Computed properties of B7N4P3 (Cm)

The starting structure is that of BN (R3m), with 3/7 of the N replaced by P in one ordered arrangement.

Method
HSE06+D3: hybrid DFT (VASP), gave the structure
r2SCAN+D3(BJ): meta-GGA DFT (our DFT code), relaxed for itself
r2SCAN: meta-GGA DFT (our DFT code), at the HSE06+D3 geometry

Computing times, on virtual CPUs of a shared AMD EPYC server
Method | k-points | One run
HSE06+D3 (VASP) | 4×3×4 | not given
r2SCAN+D3(BJ) (our DFT code) | 10×7×10 | 2.4 min on 2 CPUs
r2SCAN (our DFT code) | 10×7×10 | 2.4 min on 1 CPU
HISS (our DFT code) | 5×4×5 | 72 s on 2 CPUs
One run is the wall time to compute the 14-atom cell from scratch, at fixed geometry with those k-points, plus any analysis of its bands, orbitals and charges, which differs between methods. Semilocal runs correct the energies, forces and stresses of HSE06+D3 (VASP) for a coarse k-mesh, and a single run's time leaves them out.

The formation energy's elemental references include orthorhombic P. HSE06+D3 (VASP): In tests on layered crystals, this functional mostly had a layer's own lattice within 1%, but put the layers 2 to 3% too far apart. The HSE06+D3 k-mesh is coarse, which can put its gap about 0.1 eV off. A review of the runs doubts the band gap from HSE06+D3 (VASP) and HISS (our DFT code), as the k-points may have missed a band edge, or a crossing of bands.

Properties
Property | HSE06+D3 | r2SCAN+D3(BJ) | r2SCAN
Band gap (eV) | 1.40 | 0.71 | 0.71
Formation energy (eV/atom) | n/a | −0.444 | n/a
Volume per atom (Å³) | 12.07 | 11.74 | n/a
Harmonic-mean electron mass (m_e) | n/a | 0.453 | 0.469

In HSE06+D3 the gap is indirect; the valence edge is mainly P p and B p; the conduction edge is mainly B p. The machine-learned potential PET-MAD-S 1.6+D3(BJ) has no result, as it relaxes the crystal to another structure.

Stability
At 0 K, rVV10 in our DFT code finds no imaginary vibration at the zone centre.

Structure
The crystal is monoclinic, Cm (No. 8), with a = 29.684 Å, b = 2.762 Å, c = 4.124 Å, β = 91.4°. Its sites are B 2a (0.9803, 0, 0.035), 2a (0.5665, 0, 0.716), 2a (0.1534, 0, 0.399), 2a (0.7150, 0, 0.167), 2a (0.3012, 0, 0.825), 2a (0.8608, 0, 0.564), 2a (0.4199, 0, 0.291); N 2a (0.6724, 0, 0.327), 2a (0.8200, 0, 0.749), 2a (0.3794, 0, 0.478), 2a (0.9384, 0, 0.203); P 2a (0.1000, 0, 0.628), 2a (0.2482, 0, 0.058), 2a (0.5121, 0, 0.908).